Relaxed structures: Ti4AuSiN2

In Ti4AuSiN2, every Au atom was replaced by As, Ag or In. Each began in the structure of Ti4AuSiN2, and the atoms and the lattice relaxed within its symmetry.

Ti4AuSiN2 (P-6m2), relaxed in LDA (Quantum ESPRESSO):
{"group": "P-6m2", "cell": {"a": 2.954, "c": 12.96}, "sites": [["Au", "1e", "2/3", "1/3", 0], ["N", "2h", "1/3", "2/3", 0.2563], ["Si", "1b", 0, 0, 0.5], ["Ti", "2g", 0, 0, 0.1709], ["Ti", "2i", "2/3", "1/3", 0.3463]]}

Ti4AuSiN2 (P-6m2), relaxed in mBEEF (VASP):
{"group": "P-6m2", "cell": {"a": 2.994, "c": 13.017}, "sites": [["Au", "1e", "2/3", "1/3", 0], ["N", "2h", "1/3", "2/3", 0.2553], ["Si", "1b", 0, 0, 0.5], ["Ti", "2g", 0, 0, 0.169], ["Ti", "2i", "2/3", "1/3", 0.347]]}

Ti4AuSiN2 (P-6m2), relaxed in r2SCAN+SOC (our DFT code):
{"group": "P-6m2", "cell": {"a": 3.003, "c": 13.089}, "sites": [["Au", "1e", "2/3", "1/3", 0], ["N", "2h", "1/3", "2/3", 0.256], ["Si", "1b", 0, 0, 0.5], ["Ti", "2g", 0, 0, 0.1705], ["Ti", "2i", "2/3", "1/3", 0.3469]]}

Ti4AuSiN2 (P-6m2), relaxed in HSE06 (our DFT code):
{"group": "P-6m2", "cell": {"a": 2.99, "c": 13.064}, "sites": [["Au", "1e", "2/3", "1/3", 0], ["N", "2h", "1/3", "2/3", 0.2567], ["Si", "1b", 0, 0, 0.5], ["Ti", "2g", 0, 0, 0.1723], ["Ti", "2i", "2/3", "1/3", 0.3473]]}

Ti4AuSiN2 (P-6m2), relaxed in HSE12s+SOC (our DFT code):
{"group": "P-6m2", "cell": {"a": 2.981, "c": 13.039}, "sites": [["Au", "1e", "2/3", "1/3", 0], ["N", "2h", "1/3", "2/3", 0.2565], ["Si", "1b", 0, 0, 0.5], ["Ti", "2g", 0, 0, 0.1722], ["Ti", "2i", "2/3", "1/3", 0.3472]]}

Ti4AsSiN2 (P-6m2), relaxed in PBEsol (our DFT code):
{"group": "P-6m2", "cell": {"a": 3.058, "c": 12.168}, "sites": [["As", "1e", "2/3", "1/3", 0], ["N", "2h", "1/3", "2/3", 0.2459], ["Si", "1b", 0, 0, 0.5], ["Ti", "2g", 0, 0, 0.1542], ["Ti", "2i", "2/3", "1/3", 0.3376]]}

Ti4AsSiN2 (P-6m2), relaxed in r2SCAN+SOC (our DFT code):
{"group": "P-6m2", "cell": {"a": 3.092, "c": 12.171}, "sites": [["As", "1e", "2/3", "1/3", 0], ["N", "2h", "1/3", "2/3", 0.2453], ["Si", "1b", 0, 0, 0.5], ["Ti", "2g", 0, 0, 0.1533], ["Ti", "2i", "2/3", "1/3", 0.3378]]}

Ti4AsSiN2 (P-6m2), relaxed in HSE06 (our DFT code):
{"group": "P-6m2", "cell": {"a": 3.074, "c": 12.108}, "sites": [["As", "1e", "2/3", "1/3", 0], ["N", "2h", "1/3", "2/3", 0.2452], ["Si", "1b", 0, 0, 0.5], ["Ti", "2g", 0, 0, 0.1536], ["Ti", "2i", "2/3", "1/3", 0.3371]]}

Ti4AsSiN2 (P-6m2), relaxed in HSE12s+SOC (our DFT code):
{"group": "P-6m2", "cell": {"a": 3.066, "c": 12.084}, "sites": [["As", "1e", "2/3", "1/3", 0], ["N", "2h", "1/3", "2/3", 0.2452], ["Si", "1b", 0, 0, 0.5], ["Ti", "2g", 0, 0, 0.1536], ["Ti", "2i", "2/3", "1/3", 0.3371]]}

Ti4AgSiN2 (P-6m2), relaxed in PBEsol (our DFT code):
{"group": "P-6m2", "cell": {"a": 2.967, "c": 13.233}, "sites": [["Ag", "1e", "2/3", "1/3", 0], ["N", "2h", "1/3", "2/3", 0.2589], ["Si", "1b", 0, 0, 0.5], ["Ti", "2g", 0, 0, 0.1749], ["Ti", "2i", "2/3", "1/3", 0.348]]}

Ti4AgSiN2 (P-6m2), relaxed in r2SCAN+SOC (our DFT code):
{"group": "P-6m2", "cell": {"a": 2.988, "c": 13.327}, "sites": [["Ag", "1e", "2/3", "1/3", 0], ["N", "2h", "1/3", "2/3", 0.2596], ["Si", "1b", 0, 0, 0.5], ["Ti", "2g", 0, 0, 0.1756], ["Ti", "2i", "2/3", "1/3", 0.3491]]}

Ti4AgSiN2 (P-6m2), relaxed in HSE06 (our DFT code):
{"group": "P-6m2", "cell": {"a": 2.979, "c": 13.284}, "sites": [["Ag", "1e", "2/3", "1/3", 0], ["N", "2h", "1/3", "2/3", 0.2602], ["Si", "1b", 0, 0, 0.5], ["Ti", "2g", 0, 0, 0.1774], ["Ti", "2i", "2/3", "1/3", 0.3495]]}

Ti4AgSiN2 (P-6m2), relaxed in HSE12s+SOC (our DFT code):
{"group": "P-6m2", "cell": {"a": 2.972, "c": 13.28}, "sites": [["Ag", "1e", "2/3", "1/3", 0], ["N", "2h", "1/3", "2/3", 0.2605], ["Si", "1b", 0, 0, 0.5], ["Ti", "2g", 0, 0, 0.178], ["Ti", "2i", "2/3", "1/3", 0.3498]]}

Ti4InSiN2 (P-6m2), relaxed in LDA (Quantum ESPRESSO):
{"group": "P-6m2", "cell": {"a": 2.986, "c": 13.176}, "sites": [["In", "1e", "2/3", "1/3", 0], ["N", "2h", "1/3", "2/3", 0.262], ["Si", "1b", 0, 0, 0.5], ["Ti", "2g", 0, 0, 0.1791], ["Ti", "2i", "2/3", "1/3", 0.3497]]}

Ti4InSiN2 (P-6m2), relaxed in mBEEF (VASP):
{"group": "P-6m2", "cell": {"a": 3.02, "c": 13.338}, "sites": [["In", "1e", "2/3", "1/3", 0], ["N", "2h", "1/3", "2/3", 0.2626], ["Si", "1b", 0, 0, 0.5], ["Ti", "2g", 0, 0, 0.1792], ["Ti", "2i", "2/3", "1/3", 0.351]]}

Ti4InSiN2 (P-6m2), relaxed in r2SCAN+SOC (our DFT code):
{"group": "P-6m2", "cell": {"a": 3.03, "c": 13.375}, "sites": [["In", "1e", "2/3", "1/3", 0], ["N", "2h", "1/3", "2/3", 0.2626], ["Si", "1b", 0, 0, 0.5], ["Ti", "2g", 0, 0, 0.1796], ["Ti", "2i", "2/3", "1/3", 0.3507]]}

Ti4InSiN2 (P-6m2), relaxed in HSE06 (our DFT code):
{"group": "P-6m2", "cell": {"a": 3.008, "c": 13.382}, "sites": [["In", "1e", "2/3", "1/3", 0], ["N", "2h", "1/3", "2/3", 0.2625], ["Si", "1b", 0, 0, 0.5], ["Ti", "2g", 0, 0, 0.1799], ["Ti", "2i", "2/3", "1/3", 0.35]]}

Ti4InSiN2 (P-6m2), relaxed in HSE12s+SOC (our DFT code):
{"group": "P-6m2", "cell": {"a": 3.008, "c": 13.305}, "sites": [["In", "1e", "2/3", "1/3", 0], ["N", "2h", "1/3", "2/3", 0.2628], ["Si", "1b", 0, 0, 0.5], ["Ti", "2g", 0, 0, 0.1806], ["Ti", "2i", "2/3", "1/3", 0.3505]]}

Ti4AsSiN2 (P-6m2), held on the lattice of Ti4AuSiN2, relaxed in r2SCAN (our DFT code):
{"group": "P-6m2", "cell": {"a": 3.005, "c": 13.102}, "sites": [["As", "1e", "2/3", "1/3", 0], ["N", "2h", "1/3", "2/3", 0.2469], ["Si", "1b", 0, 0, 0.5], ["Ti", "2g", 0, 0, 0.1559], ["Ti", "2i", "2/3", "1/3", 0.3383]]}

Ti4AsSiN2 (P-6m2), held on the lattice of Ti4AuSiN2, relaxed in PBEsol (our DFT code):
{"group": "P-6m2", "cell": {"a": 2.977, "c": 13.071}, "sites": [["As", "1e", "2/3", "1/3", 0], ["N", "2h", "1/3", "2/3", 0.2482], ["Si", "1b", 0, 0, 0.5], ["Ti", "2g", 0, 0, 0.1578], ["Ti", "2i", "2/3", "1/3", 0.3387]]}

Ti4AsSiN2 (P-6m2), held on the lattice of Ti4AuSiN2, relaxed in r2SCAN+SOC (our DFT code):
{"group": "P-6m2", "cell": {"a": 3.003, "c": 13.089}, "sites": [["As", "1e", "2/3", "1/3", 0], ["N", "2h", "1/3", "2/3", 0.2469], ["Si", "1b", 0, 0, 0.5], ["Ti", "2g", 0, 0, 0.1558], ["Ti", "2i", "2/3", "1/3", 0.3383]]}

Ti4AsSiN2 (P-6m2), held on the lattice of Ti4AuSiN2, relaxed in HSE06 (our DFT code):
{"group": "P-6m2", "cell": {"a": 2.99, "c": 13.064}, "sites": [["As", "1e", "2/3", "1/3", 0], ["N", "2h", "1/3", "2/3", 0.247], ["Si", "1b", 0, 0, 0.5], ["Ti", "2g", 0, 0, 0.1567], ["Ti", "2i", "2/3", "1/3", 0.3375]]}

Ti4AsSiN2 (P-6m2), held on the lattice of Ti4AuSiN2, relaxed in HSE12s+SOC (our DFT code):
{"group": "P-6m2", "cell": {"a": 2.981, "c": 13.038}, "sites": [["As", "1e", "2/3", "1/3", 0], ["N", "2h", "1/3", "2/3", 0.2472], ["Si", "1b", 0, 0, 0.5], ["Ti", "2g", 0, 0, 0.157], ["Ti", "2i", "2/3", "1/3", 0.3376]]}
